Relaxed structures from a DFT study of Mg on Nb's site in LiNbO3 (R3c)

They can include metastable forms and reference structures, such as a clean host or a free molecule. Learned potentials proposed many of the starting structures, and made any amorphous part.

A periodic cell (Li16MgNb15O48, charge +2, net moment 1 μB), relaxed in HSE06:
80
Lattice="-5.1376 -8.8986 0 -10.2753 0 0 -5.1376 -2.9662 -9.2559" pbc="T T T"
Nb -17.961 -10.349 -8.569
Nb -10.279 -5.961 -8.577
Nb -12.855 -10.443 -8.546
Nb -15.375 -5.953 -8.541
O -9.351 -10.355 -7.855
O -14.519 -10.633 -7.661
O -17.307 -8.828 -7.666
O -14.388 -7.307 -7.661
O -9.216 -7.201 -7.669
O -11.891 -6.25 -7.677
O -14.627 -4.513 -7.715
O -9.725 -4.413 -7.679
O -6.844 -2.917 -7.723
O -12.181 -8.956 -7.622
O -6.725 -6.105 -7.609
O -11.927 -2.792 -7.607
Li -10.223 -8.772 -7.087
Li -12.754 -4.587 -7.091
Li -7.856 -4.501 -7.118
Li -15.404 -8.927 -6.987
Mg -5.065 -2.896 -7.025
Nb -12.872 -7.496 -6.26
Nb -7.648 -7.427 -6.253
Nb -10.305 -2.957 -6.262
O -8.724 -8.704 -5.36
O -11.19 -7.758 -5.371
O -13.438 -5.946 -5.357
O -8.244 -5.836 -5.367
O -11.393 -4.265 -5.383
O -8.656 -3.265 -5.359
O -16.061 -10.364 -5.348
O -13.839 -8.796 -5.349
O -16.321 -7.65 -5.338
O -3.869 -3.104 -5.265
O -5.696 -1.907 -5.269
Li -10.32 -5.967 -4.863
O -5.016 -2.85 -4.633
Li -7.787 -1.569 -4.553
Li -7.655 -10.263 -4.546
Li -15.271 -6.155 -4.486
Nb -15.402 -8.95 -3.928
Nb -10.216 -8.759 -3.864
Nb -12.77 -4.582 -3.873
Nb -7.918 -4.495 -3.84
O -11.859 -9.161 -3.082
O -6.704 -5.714 -3.124
O -4.209 -4.747 -3.108
O -12.27 -2.978 -3.076
O -7.123 -2.967 -3.097
O -6.75 -9.153 -3.033
O -14.786 -7.427 -3.036
O -9.575 -7.302 -3.01
O -11.831 -5.862 -3.004
O -9.479 -4.633 -2.968
O -9.272 -1.349 -3.033
O -4.099 -1.245 -3.048
Li -12.866 -7.503 -2.314
Li -7.631 -7.422 -2.307
Li -5.155 -3.004 -2.311
Li -10.344 -2.926 -2.272
Nb -5.116 -5.928 -1.621
Nb -7.695 -1.532 -1.619
Nb -2.598 -1.502 -1.609
Nb -10.286 -5.948 -1.496
O -13.448 -8.881 -0.779
O -8.366 -8.874 -0.754
O -6.172 -7.245 -0.793
O -13.739 -6.124 -0.809
O -8.697 -2.843 -0.754
O -11.21 -1.74 -0.762
O -11.26 -7.312 -0.712
O -8.643 -6.129 -0.688
O -10.954 -4.436 -0.682
O -5.768 -4.425 -0.74
O -3.583 -2.822 -0.738
O -6.061 -1.741 -0.744
Li -15.404 -8.903 -0.589
Li -7.685 -4.477 -0.009
Li -2.58 -4.436 -0.018
Li -5.138 -0.057 -0.032

A periodic cell (Li16MgNb15O48, charge +1), relaxed in HSE06:
80
Lattice="-5.1376 -8.8986 0 -10.2753 0 0 -5.1376 -2.9662 -9.2559" pbc="T T T"
Nb -17.979 -10.368 -8.573
Nb -10.288 -5.965 -8.582
Nb -12.836 -10.45 -8.546
Nb -15.375 -5.94 -8.548
O -9.365 -10.412 -7.856
O -14.514 -10.631 -7.672
O -12.193 -8.933 -7.655
O -17.319 -8.838 -7.678
O -14.392 -7.304 -7.671
O -9.238 -7.209 -7.664
O -11.898 -6.227 -7.674
O -14.676 -4.488 -7.714
O -9.713 -4.417 -7.688
O -6.804 -2.893 -7.706
O -6.739 -6.119 -7.647
O -11.909 -2.793 -7.619
Li -10.236 -8.812 -7.061
Li -7.838 -4.502 -7.123
Li -15.403 -8.928 -7.002
Li -12.807 -4.549 -7.033
Mg -5.051 -2.89 -6.817
Nb -12.878 -7.49 -6.263
Nb -7.642 -7.43 -6.262
Nb -10.294 -2.958 -6.274
O -16.059 -10.37 -5.354
O -13.842 -8.793 -5.354
O -11.2 -7.782 -5.383
O -13.448 -5.946 -5.366
O -8.212 -5.812 -5.39
O -11.376 -4.261 -5.384
O -8.633 -3.249 -5.377
O -8.694 -8.671 -5.348
O -16.312 -7.649 -5.35
O -3.719 -3.053 -5.22
O -5.614 -1.714 -5.2
Li -10.347 -6.006 -4.766
O -5.095 -2.951 -4.731
Li -7.731 -10.336 -4.596
Li -7.696 -1.561 -4.618
Li -15.269 -6.144 -4.498
Nb -15.413 -8.958 -3.918
Nb -10.24 -8.843 -3.885
Nb -12.798 -4.517 -3.899
Nb -7.901 -4.484 -3.866
O -11.884 -9.147 -3.058
O -6.697 -5.713 -3.129
O -4.208 -4.744 -3.097
O -7.128 -2.957 -3.097
O -6.765 -9.153 -3.041
O -14.787 -7.428 -3.044
O -9.604 -7.325 -3.043
O -11.843 -5.828 -3.035
O -9.461 -4.64 -2.992
O -12.231 -2.98 -3.025
O -9.283 -1.354 -3.031
O -4.099 -1.263 -3.015
Li -5.145 -2.987 -2.53
Li -12.869 -7.474 -2.336
Li -7.669 -7.427 -2.326
Li -10.335 -2.948 -2.257
Nb -5.128 -5.935 -1.621
Nb -7.701 -1.523 -1.62
Nb -2.585 -1.507 -1.596
Nb -10.296 -5.972 -1.538
O -13.461 -8.884 -0.765
O -6.174 -7.255 -0.787
O -13.75 -6.13 -0.799
O -8.7 -2.846 -0.751
O -8.362 -8.879 -0.736
O -11.273 -7.315 -0.725
O -8.652 -6.15 -0.717
O -10.94 -4.448 -0.707
O -5.779 -4.439 -0.735
O -3.568 -2.822 -0.725
O -11.197 -1.729 -0.746
O -6.072 -1.733 -0.742
Li -15.401 -8.905 -0.322
Li -7.705 -4.497 -0.012
Li -12.84 -4.443 -0.027
Li -5.138 -0.05 -0.033

A periodic cell (Li16MgNb15O48, net moment 1 μB), relaxed in HSE06:
80
Lattice="-5.1376 -8.8986 0 -10.2753 0 0 -5.1376 -2.9662 -9.2559" pbc="T T T"
Li -17.965 -7.426 -9.253
Nb -18.014 -10.364 -8.583
Nb -12.859 -10.403 -8.508
Nb -15.387 -5.964 -8.546
Nb -10.248 -5.923 -8.547
O -9.362 -10.605 -7.801
O -17.368 -8.855 -7.66
O -14.388 -7.296 -7.658
O -9.258 -7.253 -7.679
O -11.889 -6.214 -7.667
O -14.631 -4.517 -7.739
O -6.853 -2.883 -7.724
O -11.86 -2.797 -7.706
O -14.53 -10.573 -7.646
O -12.167 -8.92 -7.58
O -6.748 -6.153 -7.642
O -9.686 -4.423 -7.618
Li -10.203 -8.9 -7.135
Li -12.755 -4.523 -7.121
Li -15.442 -8.884 -6.97
Li -7.755 -4.487 -6.921
Mg -5.296 -3.227 -6.648
Nb -10.341 -2.894 -6.255
Nb -12.843 -7.436 -6.228
Nb -7.703 -7.411 -6.24
O -13.469 -5.868 -5.365
O -8.426 -5.938 -5.369
O -11.511 -4.161 -5.393
O -16.094 -10.294 -5.346
O -13.853 -8.731 -5.333
O -8.718 -8.718 -5.327
O -11.215 -7.721 -5.32
O -16.356 -7.613 -5.326
O -6.307 -4.387 -5.345
O -8.776 -3.184 -5.31
O -4.068 -2.521 -5.186
O -5.173 -1.826 -5.157
Li -5.151 -5.87 -4.69
Li -10.224 -5.862 -4.611
Li -7.637 -10.253 -4.493
Li -7.928 -1.521 -4.496
Nb -7.599 -4.476 -4.01
Nb -15.409 -8.856 -3.904
Nb -10.183 -8.817 -3.852
Nb -12.785 -4.552 -3.852
O -11.867 -9.192 -3.13
O -9.395 -4.737 -3.067
O -4.226 -4.638 -3.108
O -12.249 -2.944 -3.051
O -7.088 -2.922 -3.066
O -6.756 -9.106 -3.008
O -14.751 -7.366 -3.025
O -9.559 -7.364 -2.964
O -11.844 -5.837 -3.025
O -6.708 -5.786 -2.996
O -9.284 -1.305 -3.048
O -4.103 -1.244 -2.923
Li -10.247 -2.999 -2.4
Li -5.125 -2.952 -2.364
Li -12.794 -7.478 -2.267
Li -7.648 -7.406 -2.258
Nb -10.182 -5.864 -1.579
Nb -5.151 -5.922 -1.612
Nb -7.687 -1.53 -1.623
Nb -2.555 -1.471 -1.554
O -13.433 -8.858 -0.806
O -11.251 -7.209 -0.774
O -13.766 -6.116 -0.758
O -8.679 -2.839 -0.756
O -8.349 -8.834 -0.719
O -6.134 -7.223 -0.706
O -8.594 -6.102 -0.662
O -10.926 -4.382 -0.731
O -5.755 -4.395 -0.736
O -3.544 -2.794 -0.681
O -11.18 -1.689 -0.713
O -6.061 -1.706 -0.716
Li -15.354 -8.876 -0.122
Li -10.326 -8.849 -0.055
Li -7.655 -4.439 -0.001

A periodic cell (Li16MgNb15O48, charge -1), relaxed in HSE06:
80
Lattice="-5.1376 -8.8986 0 -10.2753 0 0 -5.1376 -2.9662 -9.2559" pbc="T T T"
Li -17.962 -7.406 -9.243
Nb -17.99 -10.368 -8.556
Nb -12.835 -10.432 -8.606
Nb -10.278 -5.927 -8.56
Nb -15.379 -5.917 -8.518
O -6.706 -2.827 -7.818
O -14.482 -10.627 -7.695
O -9.328 -10.45 -7.721
O -12.207 -8.882 -7.733
O -17.316 -8.827 -7.675
O -14.407 -7.3 -7.658
O -14.688 -4.482 -7.664
O -9.626 -4.411 -7.673
O -9.252 -7.215 -7.643
O -11.873 -6.189 -7.628
O -6.752 -6.121 -7.624
O -11.855 -2.78 -7.648
Li -10.268 -8.822 -7.105
Li -7.715 -4.408 -7.101
Li -15.412 -8.939 -6.983
Li -12.822 -4.468 -6.925
Mg -4.936 -2.943 -6.541
Nb -12.871 -7.512 -6.276
Nb -10.277 -2.97 -6.26
Nb -7.682 -7.428 -6.239
O -13.873 -8.793 -5.368
O -8.717 -8.753 -5.376
O -11.205 -7.915 -5.405
O -8.219 -5.847 -5.359
O -11.18 -4.352 -5.382
O -16.053 -10.366 -5.35
O -16.336 -7.642 -5.337
O -13.397 -6.008 -5.338
O -13.577 -3.261 -5.323
O -8.656 -3.177 -5.34
O -6.037 -2.009 -5.139
O -6.054 -3.488 -4.997
Li -12.856 -1.515 -4.695
Li -10.305 -5.966 -4.619
Li -7.812 -1.496 -4.591
Li -15.24 -6.103 -4.5
Nb -12.818 -4.355 -4.027
Nb -15.429 -8.926 -3.898
Nb -10.249 -8.905 -3.893
Nb -7.744 -4.38 -3.913
O -6.612 -5.672 -3.153
Li -5.205 -3.027 -3.232
O -14.76 -7.402 -3.055
O -9.603 -7.429 -3.071
O -11.726 -5.798 -3.091
O -4.147 -4.72 -3.085
O -4.111 -1.381 -3.096
O -11.882 -9.131 -2.999
O -6.784 -9.118 -3.04
O -9.332 -4.635 -3.018
O -12.148 -2.944 -2.985
O -9.289 -1.309 -3.006
O -7.183 -2.92 -2.869
Li -12.814 -7.377 -2.388
Li -7.688 -7.387 -2.306
Li -10.261 -2.957 -2.268
Nb -10.354 -5.91 -1.622
Nb -5.106 -5.876 -1.625
Nb -2.577 -1.539 -1.605
Nb -7.69 -1.476 -1.544
O -8.366 -8.885 -0.781
O -6.146 -7.218 -0.821
O -8.655 -6.173 -0.813
O -13.514 -8.831 -0.706
O -11.286 -7.265 -0.741
O -13.753 -6.098 -0.748
O -10.927 -4.415 -0.702
O -5.776 -4.424 -0.692
O -8.721 -2.799 -0.689
O -3.541 -2.81 -0.675
O -11.216 -1.709 -0.703
O -6.1 -1.643 -0.614
Li -5.181 -8.868 -0.079
Li -7.729 -4.521 -0.073
Li -10.268 -8.866 -0.006

A periodic cell (Li16MgNb15O48, charge -2, net moment 1 μB), relaxed in HSE06:
80
Lattice="-5.1376 -8.8986 0 -10.2753 0 0 -5.1376 -2.9662 -9.2559" pbc="T T T"
Li -5.134 -2.949 -9.163
Nb -17.986 -10.37 -8.555
Nb -12.849 -10.412 -8.553
Nb -15.4 -5.933 -8.531
Nb -10.274 -5.917 -8.532
O -14.501 -10.599 -7.672
O -9.314 -10.556 -7.71
O -12.194 -8.879 -7.666
O -17.333 -8.846 -7.667
O -14.405 -7.284 -7.663
O -9.273 -7.246 -7.672
O -14.722 -4.467 -7.712
O -9.617 -4.423 -7.652
O -11.825 -2.794 -7.683
O -6.75 -2.812 -7.728
O -11.899 -6.154 -7.644
O -6.771 -6.157 -7.65
Li -15.428 -8.921 -6.981
Li -10.236 -8.933 -7.019
Li -12.875 -4.386 -6.92
Li -7.608 -4.427 -6.914
Mg -5.113 -3.044 -6.389
Nb -12.863 -7.449 -6.245
Nb -7.723 -7.421 -6.229
Nb -10.279 -2.964 -6.231
O -13.863 -8.756 -5.353
O -8.721 -8.761 -5.369
O -11.209 -7.729 -5.365
O -11.246 -4.298 -5.373
O -16.072 -10.344 -5.348
O -11.015 -10.35 -5.276
O -16.36 -7.629 -5.332
O -13.473 -5.967 -5.331
O -8.388 -5.94 -5.344
O -6.247 -4.352 -5.309
O -13.684 -3.262 -5.301
O -8.669 -3.152 -5.324
Li -5.152 -5.893 -4.676
Li -12.897 -1.531 -4.727
Li -10.279 -5.88 -4.568
Li -7.76 -1.499 -4.613
Nb -7.573 -4.433 -3.988
Nb -12.907 -4.347 -3.986
Nb -15.429 -8.892 -3.913
Nb -10.27 -8.868 -3.884
O -11.798 -5.749 -3.085
O -9.326 -4.687 -3.057
O -4.171 -1.342 -3.058
O -11.906 -9.083 -2.996
O -6.785 -9.099 -3.029
O -14.771 -7.395 -3.029
O -9.593 -7.382 -3.044
O -6.697 -5.777 -2.992
O -4.211 -4.678 -3.015
O -12.189 -2.907 -2.998
O -7.057 -2.894 -3.023
O -9.286 -1.31 -3.03
Li -10.239 -3.017 -2.371
Li -7.724 -7.375 -2.285
Li -12.788 -7.337 -2.334
Li -5.138 -2.977 -2.314
Nb -10.291 -5.857 -1.678
Nb -5.143 -5.927 -1.603
Nb -7.711 -1.481 -1.597
Nb -2.551 -1.493 -1.604
O -8.371 -8.861 -0.759
O -11.291 -7.211 -0.774
O -13.486 -8.868 -0.719
O -6.136 -7.248 -0.725
O -8.657 -6.152 -0.742
O -13.775 -6.128 -0.729
O -10.921 -4.367 -0.741
O -5.775 -4.405 -0.716
O -8.704 -2.811 -0.736
O -3.577 -2.791 -0.725
O -11.224 -1.674 -0.692
O -6.079 -1.692 -0.698
Li -10.304 -8.831 -0.038
Li -7.72 -4.495 -0.047
Li -12.821 -4.447 -0.016

A periodic cell (Li16MgNb15O48, charge -3), relaxed in HSE06:
80
Lattice="-5.1376 -8.8986 0 -10.2753 0 0 -5.1376 -2.9662 -9.2559" pbc="T T T"
Li -5.141 -2.965 -9.111
Nb -12.851 -10.385 -8.551
Nb -17.985 -10.371 -8.549
Nb -15.401 -5.935 -8.549
Nb -10.274 -5.93 -8.52
O -14.502 -10.588 -7.672
O -9.303 -10.557 -7.702
O -17.326 -8.844 -7.671
O -12.217 -8.842 -7.675
O -14.412 -7.269 -7.668
O -6.785 -6.164 -7.682
O -11.914 -6.118 -7.653
O -14.767 -4.462 -7.702
O -11.823 -2.793 -7.675
O -6.755 -2.775 -7.705
O -9.302 -7.26 -7.648
O -9.612 -4.425 -7.649
Li -15.412 -8.903 -6.983
Li -10.307 -9.021 -6.91
Li -12.927 -4.367 -6.912
Li -7.578 -4.425 -6.918
Mg -5.137 -2.966 -6.298
Nb -12.842 -7.406 -6.226
Nb -7.716 -7.416 -6.225
Nb -10.274 -2.972 -6.225
O -8.375 -5.925 -5.36
O -11.231 -4.293 -5.358
O -16.059 -10.341 -5.346
O -10.906 -10.209 -5.296
O -13.844 -8.738 -5.347
O -8.666 -8.739 -5.337
O -16.343 -7.618 -5.338
O -11.224 -7.581 -5.35
O -13.513 -5.924 -5.339
O -6.258 -4.34 -5.298
O -13.665 -3.246 -5.294
O -8.655 -3.132 -5.328
Li -12.787 -10.384 -4.687
Li -5.162 -5.877 -4.682
Li -12.878 -1.528 -4.682
Li -10.272 -5.933 -4.566
Nb -10.329 -9.009 -3.97
Nb -7.583 -4.435 -3.974
Nb -12.912 -4.344 -3.976
Nb -15.413 -8.896 -3.911
O -9.66 -7.381 -3.075
O -11.836 -5.736 -3.07
O -9.326 -4.685 -3.077
O -11.945 -9.105 -2.993
O -6.769 -9.095 -3.025
O -14.762 -7.393 -3.022
O -6.694 -5.787 -2.993
O -4.225 -4.661 -3.009
O -12.188 -2.905 -2.993
O -7.055 -2.911 -3.002
O -9.296 -1.316 -3.02
O -4.134 -1.335 -3.005
Li -12.786 -7.354 -2.334
Li -7.787 -7.393 -2.336
Li -10.249 -3.051 -2.337
Li -5.135 -2.969 -2.316
Nb -10.278 -5.935 -1.732
Nb -5.15 -5.934 -1.599
Nb -7.707 -1.472 -1.598
Nb -2.565 -1.484 -1.598
O -11.301 -7.225 -0.769
O -8.647 -6.176 -0.764
O -10.878 -4.4 -0.77
O -13.495 -8.873 -0.702
O -8.361 -8.868 -0.73
O -6.121 -7.251 -0.709
O -13.779 -6.127 -0.727
O -5.778 -4.411 -0.706
O -8.696 -2.805 -0.732
O -3.57 -2.799 -0.707
O -11.22 -1.675 -0.699
O -6.075 -1.689 -0.698
Li -10.3 -8.835 -0.037
Li -12.777 -4.459 -0.041
Li -7.746 -4.498 -0.041

A periodic cell (Li16MgNb15O48, charge +3), relaxed in HSE06:
80
Lattice="-5.1376 -8.8986 0 -10.2753 0 0 -5.1376 -2.9662 -9.2559" pbc="T T T"
Li -12.81 -7.394 -9.21
Li -7.786 -7.333 -9.232
Nb -17.734 -10.228 -8.904
Nb -10.322 -5.911 -8.563
Nb -12.904 -10.401 -8.46
Nb -15.427 -5.989 -8.54
O -14.67 -4.497 -7.803
O -17.402 -8.871 -7.68
O -9.263 -7.181 -7.672
O -11.928 -6.246 -7.66
O -6.897 -2.871 -7.656
O -14.6 -10.603 -7.644
O -14.427 -7.29 -7.625
O -6.779 -6.126 -7.591
O -9.804 -4.357 -7.644
O -12.106 -2.768 -7.552
O -12.206 -8.933 -7.53
O -9.324 -10.637 -7.316
Li -12.803 -4.617 -7.106
Li -7.918 -4.488 -6.975
Li -15.475 -8.897 -6.917
Li -10.35 -8.557 -6.926
Mg -5.428 -3.446 -6.606
O -18.686 -10.897 -6.419
Nb -12.916 -7.435 -6.204
Nb -7.748 -7.378 -6.225
Nb -10.331 -2.918 -6.182
O -3.719 -2.825 -5.548
O -8.856 -8.71 -5.362
O -16.116 -10.317 -5.301
O -13.908 -8.721 -5.299
O -11.255 -7.704 -5.3
O -16.419 -7.641 -5.315
O -13.479 -5.852 -5.342
O -8.43 -5.912 -5.318
O -11.427 -4.226 -5.337
O -8.737 -3.189 -5.295
O -6.235 -4.415 -5.214
Li -10.28 -5.83 -4.764
Li -15.391 -5.925 -4.598
Li -7.646 -10.197 -4.377
Li -7.994 -1.483 -4.446
Nb -7.574 -4.439 -3.978
Nb -15.465 -8.851 -3.894
Nb -10.208 -8.726 -3.814
Nb -12.777 -4.566 -3.807
O -11.889 -9.154 -3.105
O -4.208 -4.663 -3.059
O -4.156 -1.306 -3.109
O -6.812 -9.101 -2.995
O -14.82 -7.34 -3.018
O -9.412 -4.637 -3.024
O -12.263 -2.942 -3.045
O -7.103 -2.887 -3.048
O -9.306 -1.259 -3.009
O -9.548 -7.325 -2.913
O -11.847 -5.86 -2.948
O -6.76 -5.776 -2.907
Li -12.909 -7.522 -2.553
Li -5.12 -2.953 -2.383
Li -10.308 -2.863 -2.393
Li -7.661 -7.449 -2.2
Nb -10.085 -5.714 -1.657
Nb -5.235 -5.929 -1.591
Nb -7.726 -1.508 -1.595
Nb -2.599 -1.489 -1.581
O -8.72 -2.823 -0.759
O -13.469 -8.82 -0.738
O -8.343 -8.836 -0.73
O -11.136 -7.286 -0.704
O -13.782 -6.152 -0.68
O -10.98 -4.433 -0.671
O -5.784 -4.403 -0.706
O -3.637 -2.769 -0.712
O -11.25 -1.744 -0.735
O -6.102 -1.675 -0.692
O -6.111 -7.245 -0.628
O -8.598 -6.082 -0.65
Li -10.29 -0.105 -0.292
Li -5.007 -0.085 -0.044

A periodic cell (Li16MgNb15O48, charge +3, net moment 2 μB), relaxed in DD-RSH-CAM:
80
Lattice="-5.1376 -8.8986 0 -10.2753 0 0 -5.1376 -2.9662 -9.2559" pbc="T T T"
Li -7.812 -7.379 -9.252
Li -12.802 -7.384 -9.222
Li -10.216 -3.042 -9.239
Nb -17.726 -10.318 -8.755
Nb -15.408 -5.975 -8.555
Nb -10.302 -5.92 -8.572
Nb -12.884 -10.399 -8.478
O -14.653 -4.493 -7.843
O -17.4 -8.867 -7.651
O -9.232 -7.165 -7.663
O -11.9 -6.241 -7.663
O -9.768 -4.399 -7.657
O -6.897 -2.876 -7.679
O -11.871 -2.771 -7.713
O -14.54 -10.592 -7.633
O -12.204 -8.929 -7.557
O -14.399 -7.264 -7.645
O -6.729 -6.096 -7.583
O -9.281 -10.657 -7.169
Li -12.76 -4.557 -7.171
Li -7.966 -4.471 -7.053
Li -15.42 -8.889 -6.911
Li -10.309 -8.596 -6.95
Mg -5.41 -3.416 -6.691
Nb -12.9 -7.434 -6.224
Nb -7.703 -7.376 -6.241
Nb -10.342 -2.908 -6.221
O -13.659 -2.062 -6.122
O -11.459 -4.186 -5.365
O -3.953 -2.937 -5.373
O -16.065 -10.307 -5.312
O -13.895 -8.698 -5.313
O -8.815 -8.6 -5.32
O -11.242 -7.73 -5.318
O -16.395 -7.648 -5.325
O -13.448 -5.881 -5.338
O -8.312 -5.838 -5.335
O -8.757 -3.23 -5.329
O -6.157 -4.488 -5.226
Li -10.309 -5.834 -4.853
Li -15.327 -6 -4.562
Li -8.014 -1.518 -4.485
Li -7.631 -10.137 -4.398
Nb -15.448 -8.859 -3.906
Nb -7.767 -4.487 -3.855
Nb -10.22 -8.691 -3.803
Nb -12.804 -4.539 -3.834
O -11.877 -9.137 -3.08
O -4.227 -4.694 -3.07
O -12.304 -2.929 -3.063
O -7.096 -2.916 -3.147
O -4.141 -1.238 -3.103
O -6.779 -9.115 -3.004
O -14.846 -7.339 -3.023
O -11.865 -5.803 -2.963
O -9.448 -4.627 -2.995
O -9.28 -1.251 -3.03
O -9.583 -7.283 -2.914
O -6.817 -5.729 -2.896
Li -12.914 -7.482 -2.483
Li -5.13 -2.958 -2.389
Li -10.341 -2.825 -2.367
Li -7.658 -7.449 -2.206
Nb -5.182 -5.94 -1.558
Nb -10.175 -5.773 -1.578
Nb -7.716 -1.49 -1.611
Nb -2.616 -1.48 -1.585
O -8.719 -2.811 -0.802
O -11.26 -1.748 -0.759
O -13.455 -8.853 -0.729
O -8.356 -8.841 -0.738
O -11.207 -7.238 -0.702
O -6.158 -7.241 -0.673
O -10.983 -4.42 -0.666
O -5.762 -4.421 -0.701
O -3.63 -2.77 -0.727
O -6.105 -1.727 -0.728
O -13.843 -6.21 -0.62
O -8.656 -6.077 -0.642
Li -15.433 -9.009 -0.359

A periodic cell (Li16MgNb15O48, charge +2, net moment 1 μB), relaxed in DD-RSH-CAM:
80
Lattice="-5.1376 -8.8986 0 -10.2753 0 0 -5.1376 -2.9662 -9.2559" pbc="T T T"
Nb -17.963 -10.344 -8.56
Nb -10.279 -5.958 -8.579
Nb -12.856 -10.446 -8.542
Nb -15.374 -5.947 -8.531
O -9.333 -10.363 -7.831
O -14.505 -10.651 -7.659
O -17.323 -8.826 -7.664
O -14.378 -7.285 -7.66
O -9.208 -7.178 -7.671
O -11.874 -6.259 -7.677
O -14.645 -4.511 -7.717
O -9.742 -4.419 -7.678
O -6.84 -2.898 -7.727
O -12.198 -8.954 -7.635
O -6.715 -6.113 -7.611
O -11.918 -2.775 -7.615
Li -10.214 -8.761 -7.114
Li -12.758 -4.596 -7.117
Li -7.861 -4.492 -7.141
Li -15.4 -8.924 -6.998
Mg -5.073 -2.892 -7.028
Nb -12.864 -7.503 -6.263
Nb -10.314 -2.959 -6.266
Nb -7.643 -7.417 -6.25
O -16.045 -10.365 -5.351
O -13.844 -8.78 -5.356
O -8.721 -8.666 -5.357
O -11.199 -7.774 -5.369
O -13.409 -5.967 -5.352
O -8.22 -5.835 -5.359
O -11.408 -4.248 -5.382
O -16.329 -7.66 -5.339
O -8.694 -3.277 -5.349
O -3.9 -3.133 -5.258
O -5.683 -1.943 -5.258
Li -10.333 -5.969 -4.893
O -4.993 -2.846 -4.616
Li -7.647 -10.235 -4.53
Li -15.247 -6.177 -4.474
Li -7.809 -1.579 -4.532
Nb -15.399 -8.949 -3.941
Nb -10.217 -8.755 -3.863
Nb -12.77 -4.587 -3.874
Nb -7.923 -4.498 -3.835
O -11.838 -9.171 -3.074
O -6.714 -5.695 -3.105
O -4.199 -4.779 -3.111
O -12.289 -2.991 -3.071
O -7.153 -2.965 -3.103
O -4.072 -1.221 -3.066
O -6.725 -9.174 -3.034
O -14.811 -7.43 -3.042
O -9.601 -7.31 -2.997
O -11.826 -5.841 -2.998
O -9.468 -4.648 -2.955
O -9.255 -1.322 -3.042
Li -12.873 -7.502 -2.303
Li -7.625 -7.433 -2.293
Li -5.162 -3.01 -2.299
Li -10.34 -2.918 -2.265
Nb -5.119 -5.934 -1.623
Nb -7.697 -1.525 -1.617
Nb -2.594 -1.501 -1.613
Nb -10.29 -5.945 -1.489
O -13.438 -8.885 -0.782
O -8.342 -8.877 -0.755
O -6.174 -7.234 -0.794
O -13.76 -6.147 -0.802
O -8.707 -2.819 -0.755
O -11.223 -1.755 -0.771
O -11.269 -7.287 -0.704
O -8.658 -6.144 -0.685
O -10.935 -4.438 -0.671
O -5.743 -4.428 -0.742
O -3.593 -2.798 -0.743
O -6.074 -1.76 -0.748
Li -15.407 -8.909 -0.638
Li -7.683 -4.475 -0.011
Li -2.584 -4.43 -0.026
Li -5.136 -0.058 -0.036

A periodic cell (Li16MgNb15O48, charge +1), relaxed in DD-RSH-CAM:
80
Lattice="-5.1376 -8.8986 0 -10.2753 0 0 -5.1376 -2.9662 -9.2559" pbc="T T T"
Nb -17.975 -10.361 -8.571
Nb -10.287 -5.963 -8.583
Nb -12.839 -10.449 -8.547
Nb -15.372 -5.937 -8.546
O -9.351 -10.424 -7.852
O -14.498 -10.65 -7.664
O -12.213 -8.934 -7.658
O -17.337 -8.837 -7.672
O -14.381 -7.28 -7.665
O -9.228 -7.188 -7.666
O -11.881 -6.241 -7.674
O -14.693 -4.485 -7.71
O -9.729 -4.42 -7.686
O -6.793 -2.871 -7.704
O -6.723 -6.13 -7.645
O -11.902 -2.775 -7.623
Li -10.228 -8.8 -7.084
Li -12.805 -4.56 -7.053
Li -7.842 -4.497 -7.143
Li -15.4 -8.925 -7.007
Mg -5.046 -2.881 -6.82
Nb -12.872 -7.496 -6.263
Nb -7.639 -7.422 -6.258
Nb -10.302 -2.961 -6.271
O -16.039 -10.373 -5.354
O -13.851 -8.773 -5.356
O -11.213 -7.804 -5.38
O -13.417 -5.957 -5.364
O -8.182 -5.811 -5.382
O -11.395 -4.239 -5.383
O -8.664 -3.267 -5.369
O -8.698 -8.64 -5.345
O -16.323 -7.663 -5.349
O -3.734 -3.051 -5.211
O -5.591 -1.712 -5.199
Li -10.368 -6.016 -4.762
O -5.074 -2.94 -4.736
Li -7.74 -10.33 -4.591
Li -7.706 -1.568 -4.607
Li -15.248 -6.17 -4.488
Nb -15.416 -8.964 -3.925
Nb -10.243 -8.846 -3.885
Nb -12.8 -4.517 -3.895
Nb -7.904 -4.491 -3.858
O -11.868 -9.163 -3.051
O -14.815 -7.429 -3.051
O -6.704 -5.693 -3.112
O -4.2 -4.766 -3.106
O -7.152 -2.956 -3.108
O -6.753 -9.174 -3.043
O -9.633 -7.336 -3.037
O -11.841 -5.808 -3.032
O -9.451 -4.657 -2.988
O -12.25 -2.99 -3.014
O -9.274 -1.331 -3.03
O -4.089 -1.246 -3.018
Li -5.15 -2.991 -2.561
Li -12.878 -7.477 -2.335
Li -7.671 -7.436 -2.316
Li -10.336 -2.945 -2.251
Nb -5.13 -5.933 -1.626
Nb -7.7 -1.523 -1.62
Nb -2.587 -1.51 -1.6
Nb -10.297 -5.968 -1.536
O -13.444 -8.889 -0.768
O -6.174 -7.238 -0.788
O -13.766 -6.147 -0.802
O -8.708 -2.824 -0.752
O -8.337 -8.883 -0.736
O -11.285 -7.294 -0.722
O -8.668 -6.167 -0.714
O -10.919 -4.452 -0.7
O -5.753 -4.442 -0.73
O -3.572 -2.801 -0.718
O -6.086 -1.751 -0.741
O -11.21 -1.743 -0.749
Li -15.398 -8.904 -0.348
Li -7.705 -4.498 -0.012
Li -12.837 -4.438 -0.029
Li -5.136 -0.051 -0.036
